Relaxed structures: AuAg3

In AuAg3, every Ag atom was replaced by Li, Ti, Cu or Pd. Each began in the structure of AuAg3, and the atoms and the lattice relaxed within its symmetry.

AuPd3 (Pm-3m), held on the lattice of AuAg3, relaxed in PBEsol (VASP):
{"group": "Pm-3m", "cell": {"a": 4.054}, "sites": [["Au", "1a", 0, 0, 0], ["Pd", "3c", 0, 0.5, 0.5]]}
